Crystal record: Zr2Ge2PI (P4mm)

Zr2Ge2PI was built from Zr2Ge2PCl (P4mm; itself made from ZrGeS by substitution) by replacing Cl by I.

GPAW relaxed the cell in PBE, with GPAW's PBE PAW data sets, plane waves to 600 eV, Gaussian smearing of 0.1 eV. A copy was also relaxed with the machine-learned potential PET-MAD-S 1.6.

Computing times, on virtual CPUs of a shared server
Method | k-points | One run
PBE (GPAW) | 9×9×4 | 3 min on 2 CPUs
r2SCAN (GPAW) | 9×9×4 | 5.8 min on 2 CPUs
PET-MAD-S 1.6 | n/a | under 1 s on 1 CPU
One run is the wall time to compute the 6-atom cell from scratch, at fixed geometry with those k-points, plus any analysis of its bands, orbitals and charges, which differs between methods.

The density of states is a broadened average over interpolated bands, and can be 20% or more from the value at the Fermi level itself. The orbitals' densities at the program's own Fermi level add up to more than the PBE density of states. Two such values in three are over 10% too low, and some by half. The formation energy's elemental references include the I2 molecule and orthorhombic P.

data_Zr2Ge2PI
_symmetry_space_group_name_H-M 'P4mm'
_symmetry_Int_Tables_number 99
_cell_length_a 3.7
_cell_length_b 3.7
_cell_length_c 9.2
_cell_angle_alpha 90
_cell_angle_beta 90
_cell_angle_gamma 90
loop_
_atom_site_label
_atom_site_fract_x
_atom_site_fract_y
_atom_site_fract_z
P1 0 0 0.6639
I1 0.5 0.5 0.3826
Ge1 0 0.5 0.9917
Zr1 0 0 0.2225
Zr2 0.5 0.5 0.7477

Property | Method and value
Formation energy (eV/atom) | PBE gives −0.676, PET-MAD-S 1.6 gives −0.761
Volume per atom (Å³) | PBE gives 20.99, PET-MAD-S 1.6 gives 21.57
Bulk modulus (GPa) | PET-MAD-S 1.6 gives 46
Density of states at E_F (states/eV per atom) | PBE gives 0.22

It has no band gap in PBE.

At 0 K, PET-MAD-S 1.6 finds no imaginary vibration in a supercell of 24 atoms.